Relaxed structures: CdHg3Se3Te

One point defect at a time was put into CdHg3Se3Te: Se vacancy; Cd vacancy; Te-on-Cd antisite. The perfect cell has 32 atoms. Its lattice was held, and the atoms relaxed.

CdHg3Se3Te (R3m), relaxed in r2SCAN:
{"group": "R3m", "cell": {"a": 8.863, "c": 10.884}, "sites": [["Cd", "3a", 0, 0, 0.0144], ["Hg", "9b", 0.0061, 0.503, 0.995], ["Se", "9b", 0.1669, 0.3338, 0.0819], ["Te", "3a", 0, 0, 0.755]]}

CdHg3Se3Te (R3m), relaxed in r2SCAN+D3(BJ):
{"group": "R3m", "cell": {"a": 8.81, "c": 10.824}, "sites": [["Cd", "3a", 0, 0, 0.0156], ["Hg", "9b", 0.0053, 0.5027, 0.9945], ["Se", "9b", 0.1672, 0.3344, 0.0816], ["Te", "3a", 0, 0, 0.7561]]}

A neutral Se vacancy in CdHg3Se3Te (R3m), 32-atom cell, relaxed in r2SCAN:
31
Lattice="8.8629 5.117 -3.628 -8.8629 5.117 -3.628 0 10.2339 3.628" pbc="T T T"
Se 0 12.794 -6.322
Hg -6.641 8.844 -3.652
Hg 6.641 8.844 -3.652
Hg -1.359 8.829 -3.602
Hg 1.359 8.829 -3.602
Hg -4.525 5.256 -3.522
Hg 4.525 5.256 -3.522
Hg 0 12.89 -3.529
Se -2.236 11.535 -2.889
Se 2.236 11.535 -2.889
Te -4.057 7.89 -2.804
Te 4.057 7.89 -2.804
Se -6.677 3.93 -2.744
Se 6.677 3.93 -2.744
Se -6.568 11.436 -2.692
Se 6.568 11.436 -2.692
Se -4.45 15.333 -2.665
Se 4.45 15.333 -2.665
Te 0 15.55 -2.658
Hg -2.416 11.482 -0.262
Hg 2.416 11.482 -0.262
Cd -4.418 7.718 0.003
Cd 4.418 7.718 0.003
Hg -6.438 11.654 0.03
Hg 6.438 11.654 0.03
Cd 0 14.663 -0.026
Hg 0 7.536 0.683
Te 0 10.294 0.75
Se -2.317 13.991 0.903
Se 2.317 13.991 0.903
Cd 0 10.283 3.583

A neutral Se vacancy in CdHg3Se3Te (R3m), 32-atom cell, relaxed in PBEsol:
31
Lattice="8.7876 5.0735 -3.5946 -8.7876 5.0735 -3.5946 0 10.1471 3.5946" pbc="T T T"
Se 0 12.682 -6.266
Hg -6.569 8.774 -3.592
Hg -1.36 8.81 -3.6
Hg 1.36 8.81 -3.6
Hg 6.569 8.774 -3.592
Hg -4.452 5.199 -3.53
Hg 4.452 5.199 -3.53
Hg 0 12.766 -3.524
Te -4.012 7.821 -2.785
Te 4.012 7.821 -2.785
Se -2.214 11.43 -2.845
Se 2.214 11.43 -2.845
Se -6.604 3.902 -2.711
Se 6.604 3.902 -2.711
Se -6.505 11.338 -2.661
Se 6.505 11.338 -2.661
Se -4.404 15.196 -2.654
Se 4.404 15.196 -2.654
Te 0 15.404 -2.637
Hg -2.378 11.394 -0.226
Hg 2.378 11.394 -0.226
Cd -4.387 7.64 -0.01
Cd 4.387 7.64 -0.01
Hg -6.405 11.556 0.033
Hg 6.405 11.556 0.033
Cd 0 14.528 -0.026
Hg 0 7.464 0.673
Te 0 10.204 0.76
Se -2.301 13.869 0.909
Se 2.301 13.869 0.909
Cd 0 10.182 3.564

A neutral Se vacancy in CdHg3Se3Te (R3m), 32-atom cell, relaxed in r2SCAN+D3(BJ):
31
Lattice="8.8103 5.0866 -3.6078 -8.8103 5.0866 -3.6078 0 10.1733 3.6078" pbc="T T T"
Se 0 12.714 -6.269
Hg -4.519 5.24 -3.467
Hg 4.519 5.24 -3.467
Hg -1.351 8.693 -3.538
Hg 1.351 8.693 -3.538
Hg 0 12.822 -3.47
Se -2.219 11.439 -2.898
Se 2.219 11.439 -2.898
Te -4.043 7.867 -2.788
Te 4.043 7.867 -2.788
Se -6.645 3.898 -2.704
Se 6.645 3.898 -2.704
Se -6.53 11.371 -2.695
Se 6.53 11.371 -2.695
Te 0 15.481 -2.654
Se -4.427 15.245 -2.629
Se 4.427 15.245 -2.629
Hg -2.416 11.406 -0.287
Hg 2.416 11.406 -0.287
Hg -2.176 3.712 -0.054
Hg 2.176 3.712 -0.054
Cd -4.403 7.68 0.006
Cd 4.403 7.68 0.006
Hg -6.383 11.587 0.008
Hg 6.383 11.587 0.008
Cd 0 14.622 -0.026
Hg 0 7.517 0.654
Te 0 10.259 0.744
Se -2.308 13.914 0.879
Se 2.308 13.914 0.879
Cd 0 10.218 3.566

A neutral Cd vacancy in CdHg3Se3Te (R3m), 32-atom cell, relaxed in r2SCAN:
{"group": "R3m", "cell": {"a": 17.726, "c": 10.884}, "sites": [["Cd", "9b", 0.1673, 0.3347, 0.3211], ["Hg", "9b", 0.0818, 0.1636, 0.6853], ["Hg", "9b", 0.1581, 0.0791, 0.3348], ["Hg", "18c", 0.009, 0.2516, 0.9995], ["Se", "9b", 0.0787, 0.1575, 0.9273], ["Se", "9b", 0.1641, 0.0821, 0.5833], ["Se", "18c", 0.0846, 0.4179, 0.9171], ["Te", "3a", 0, 0, 0.2095], ["Te", "9b", 0, 0.5, 0.2497]]}

A neutral Cd vacancy in CdHg3Se3Te (R3m), 32-atom cell, relaxed in PBEsol:
{"group": "R3m", "cell": {"a": 17.575, "c": 10.784}, "sites": [["Cd", "9b", 0.1676, 0.3352, 0.322], ["Hg", "9b", 0.081, 0.1621, 0.6845], ["Hg", "9b", 0.159, 0.0795, 0.3317], ["Hg", "18c", 0.0087, 0.2507, 0.0008], ["Se", "9b", 0.0777, 0.1555, 0.9284], ["Se", "9b", 0.1637, 0.0819, 0.5818], ["Se", "18c", 0.0842, 0.4173, 0.9179], ["Te", "3a", 0, 0, 0.2042], ["Te", "9b", 0.0005, 0.5002, 0.2507]]}

A neutral Cd vacancy in CdHg3Se3Te (R3m), 32-atom cell, relaxed in r2SCAN+D3(BJ):
{"group": "R3m", "cell": {"a": 17.621, "c": 10.824}, "sites": [["Cd", "9b", 0.1673, 0.3347, 0.3207], ["Hg", "9b", 0.0815, 0.163, 0.6864], ["Hg", "9b", 0.1576, 0.0788, 0.3341], ["Hg", "18c", 0.0089, 0.2507, 0.9995], ["Se", "9b", 0.0773, 0.1545, 0.9287], ["Se", "9b", 0.164, 0.082, 0.5827], ["Se", "18c", 0.0846, 0.4174, 0.9173], ["Te", "3a", 0, 0, 0.206], ["Te", "9b", 0.0006, 0.5003, 0.2497]]}

A neutral Te-on-Cd antisite in CdHg3Se3Te (R3m), 32-atom cell, spin-polarized, relaxed in r2SCAN:
{"group": "R3m", "cell": {"a": 17.726, "c": 10.884}, "sites": [["Cd", "9b", 0.0001, 0.5001, 0.9795], ["Hg", "9b", 0.0857, 0.1715, 0.6621], ["Hg", "9b", 0.1551, 0.0775, 0.3479], ["Hg", "18c", 0.0001, 0.2545, 0.0185], ["Se", "9b", 0.0902, 0.1803, 0.9119], ["Se", "9b", 0.1655, 0.0827, 0.5899], ["Se", "18c", 0.0864, 0.4179, 0.9269], ["Te", "3a", 0, 0, 0.2244], ["Te", "3a", 0, 0, 0.908], ["Te", "9b", 0.1701, 0.3402, 0.5737]]}

A neutral Te-on-Cd antisite in CdHg3Se3Te (R3m), 32-atom cell, spin-polarized, relaxed in PBEsol:
{"group": "R3m", "cell": {"a": 17.575, "c": 10.784}, "sites": [["Cd", "9b", 0.1668, 0.3337, 0.3149], ["Hg", "9b", 0.0846, 0.1692, 0.6628], ["Hg", "9b", 0.1564, 0.0782, 0.345], ["Hg", "18c", 0.0004, 0.2541, 0.0181], ["Se", "9b", 0.0905, 0.181, 0.9123], ["Se", "9b", 0.1655, 0.0827, 0.5885], ["Se", "18c", 0.0861, 0.4177, 0.9274], ["Te", "3a", 0, 0, 0.2221], ["Te", "3a", 0, 0, 0.9093], ["Te", "9b", 0.1695, 0.3391, 0.575]]}

A neutral Te-on-Cd antisite in CdHg3Se3Te (R3m), 32-atom cell, spin-polarized, relaxed in r2SCAN+D3(BJ):
{"group": "R3m", "cell": {"a": 17.621, "c": 10.824}, "sites": [["Cd", "9b", 0, 0.5, 0.9764], ["Hg", "9b", 0.0865, 0.173, 0.6627], ["Hg", "9b", 0.1532, 0.0766, 0.3485], ["Hg", "18c", 0.0796, 0.4122, 0.6866], ["Se", "9b", 0.0903, 0.1806, 0.9126], ["Se", "9b", 0.1648, 0.0824, 0.5903], ["Se", "18c", 0.0868, 0.4177, 0.9283], ["Te", "3a", 0, 0, 0.2194], ["Te", "3a", 0, 0, 0.9055], ["Te", "9b", 0.1705, 0.341, 0.5713]]}
